Relaxed structures: HfSSe

Hydrostatic pressure was applied to HfSSe. The atoms and the lattice relaxed at each pressure.

HfSSe (P-3m1), relaxed in PBE+D3(BJ) (GPAW):
{"group": "P-3m1", "cell": {"a": 3.661, "c": 11.819}, "sites": [["Hf", "1a", 0, 0, 0], ["Hf", "1b", 0, 0, 0.5], ["S", "2d", "1/3", "2/3", 0.6212], ["Se", "2d", "1/3", "2/3", 0.1363]]}

HfSSe (P-3m1), at 2 GPa, relaxed in PBE+D3(BJ) (GPAW):
{"group": "P-3m1", "cell": {"a": 3.625, "c": 11.489}, "sites": [["Hf", "1a", 0, 0, 0], ["Hf", "1b", 0, 0, 0.5], ["S", "2d", "1/3", "2/3", 0.6254], ["Se", "2d", "1/3", "2/3", 0.1406]]}

HfSSe (P-3m1), at 4 GPa, relaxed in PBE+D3(BJ) (GPAW):
{"group": "P-3m1", "cell": {"a": 3.585, "c": 11.315}, "sites": [["Hf", "1a", 0, 0, 0], ["Hf", "1b", 0, 0, 0.5], ["S", "2d", "1/3", "2/3", 0.6284], ["Se", "2d", "1/3", "2/3", 0.1438]]}

HfSSe (P-3m1), at 8 GPa, relaxed in PBE+D3(BJ) (GPAW):
{"group": "P-3m1", "cell": {"a": 3.528, "c": 11.048}, "sites": [["Hf", "1a", 0, 0, 0], ["Hf", "1b", 0, 0, 0.5], ["S", "2d", "1/3", "2/3", 0.6327], ["Se", "2d", "1/3", "2/3", 0.148]]}
